Crystal record: LiRuPb2O6 (I4/m)

The starting structure is a calculated one from the Open Quantum Materials Database.

We optimised the atoms and lattice with plane-wave r2SCAN in VASP, keeping the symmetry. For comparison we relaxed it with PBEsol (VASP) and the machine-learned potential MACE-MPA-0.

Computing times, on virtual CPUs of a shared Intel Xeon server
Method | k-points | One run
r2SCAN (VASP) | 8×8×8 | not given
PBEsol (VASP) | 8×8×8 | not given
r2SCAN+rVV10 (VASP) | 8×8×8 | not given
rMS-RPBEl (VASP) | 8×8×8 | not given
MACE-MPA-0 | n/a | under 1 s on 1 CPU
PBEsol+DMFT (w2dynamics) | 8×8×8 | 13 min on 8 CPUs
One run is the wall time to compute the 10-atom cell from scratch, at fixed geometry with those k-points, plus any analysis of its bands, orbitals and charges, which differs between methods. DMFT's k-points and times are for primitive cells, which can have fewer atoms, and one run covers its bands and all the iterations of its loop.

A machine-learned potential finds that this structure, once disturbed, distorts and gains at least 15 meV per atom. Optical values are for the mean permittivity over polarisations, from direct transitions, broadened by 0.1 eV or more, and lack excitons, local fields and phonons. They have a k-mesh of their own (12×12×12), which can leave them a few per cent off. Free electrons have Gaussian fillings of 0.2 eV here, and an assumed damping of 0.1 eV. In tests on known metals, the reflectance of orange or red light was typically 5 points off, but up to 30 in coloured ones such as copper and gold. In tests on known crystals, the index and extinction at 193 nm were typically 0.1 off, and at times 0.6. The density of states is a broadened average over interpolated bands, and can be 20% or more from the value at the Fermi level itself.

Property | r2SCAN | PBEsol | MACE-MPA-0
Formation energy (eV/atom) | −1.281 | −1.229 | n/a
Volume per atom (Å³) | 12.02 | 11.85 | 12.87
Reflectance at 589 nm (%) | 41.9 | 44.8 | n/a
Refractive index at 589 nm | 2.16 | 1.84 | n/a
Extinction coefficient at 193 nm | 1.38 | 1.77 | n/a
Density of states at E_F (states/eV per atom) | 0.35 | 0.34 | n/a

It has no band gap in r2SCAN, and the states at the Fermi level are mainly Ru d and O p. Dynamical mean-field theory (PBEsol+DMFT in w2dynamics; U = 4.8 eV and J = 0.62 eV on Ru d; a static U of 8 eV on O p) describes the paramagnet at 600 K. Such results depend on U and J, and some true Mott insulators stay metals. The paramagnet is a Fermi liquid. It has a mass enhancement of 1.3 and no large unscreened d moment.

At 0 K, MACE-MPA-0 finds it unstable, with imaginary vibration at the zone centre (down to 109i cm⁻¹).

The crystal is tetragonal (I4/m). Its primitive cell in extended XYZ format, in Å:
10
Lattice="-2.7176 2.7176 4.0675 2.7176 -2.7176 4.0675 2.7176 2.7176 -4.0675" pbc="T T T"
Li 0 0 0
O 0 0 2.15
O 0 0 5.985
O 1.087 1.777 0
O 1.631 0.941 4.068
O 3.658 1.087 0
O -0.941 1.631 4.068
Ru 0 0 4.068
Pb 0 2.718 2.034
Pb 2.718 0 2.034